Relaxed structures: AgAu2CuIn2

In AgAu2CuIn2, every Cu atom was replaced by Co or Pd. Each began in the structure of AgAu2CuIn2, and the atoms and the lattice relaxed within its symmetry.

AgAu2CuIn2 (P3m1), unstable to distortion according to a learned potential, relaxed in r2SCAN (VASP):
{"group": "P3m1", "cell": {"a": 4.689, "c": 5.679}, "sites": [["Ag", "1b", "1/3", "2/3", 0.8068], ["Au", "1a", 0, 0, 0.9906], ["Au", "1c", "2/3", "1/3", 0.1949], ["Cu", "1a", 0, 0, 0.5066], ["In", "1b", "1/3", "2/3", 0.3112], ["In", "1c", "2/3", "1/3", 0.69]]}

AgAu2CuIn2 (P3m1), unstable to distortion according to a learned potential, relaxed in PBEsol (VASP):
{"group": "P3m1", "cell": {"a": 4.646, "c": 5.628}, "sites": [["Ag", "1b", "1/3", "2/3", 0.8101], ["Au", "1a", 0, 0, 0.9926], ["Au", "1c", "2/3", "1/3", 0.1912], ["Cu", "1a", 0, 0, 0.5045], ["In", "1b", "1/3", "2/3", 0.3133], ["In", "1c", "2/3", "1/3", 0.6881]]}

AgAu2CoIn2 (P3m1), unstable to distortion according to a learned potential, relaxed in PBEsol (VASP):
{"group": "P3m1", "cell": {"a": 4.528, "c": 5.719}, "sites": [["Ag", "1b", "1/3", "2/3", 0.8198], ["Au", "1a", 0, 0, 0.9916], ["Au", "1c", "2/3", "1/3", 0.1858], ["Co", "1a", 0, 0, 0.4961], ["In", "1b", "1/3", "2/3", 0.3324], ["In", "1c", "2/3", "1/3", 0.6744]]}

AgAu2PdIn2 (P3m1), unstable to distortion according to a learned potential, relaxed in PBEsol (VASP):
{"group": "P3m1", "cell": {"a": 4.592, "c": 5.815}, "sites": [["Ag", "1b", "1/3", "2/3", 0.8128], ["Au", "1a", 0, 0, 0.0009], ["Au", "1c", "2/3", "1/3", 0.1805], ["In", "1b", "1/3", "2/3", 0.3166], ["In", "1c", "2/3", "1/3", 0.68], ["Pd", "1a", 0, 0, 0.5091]]}
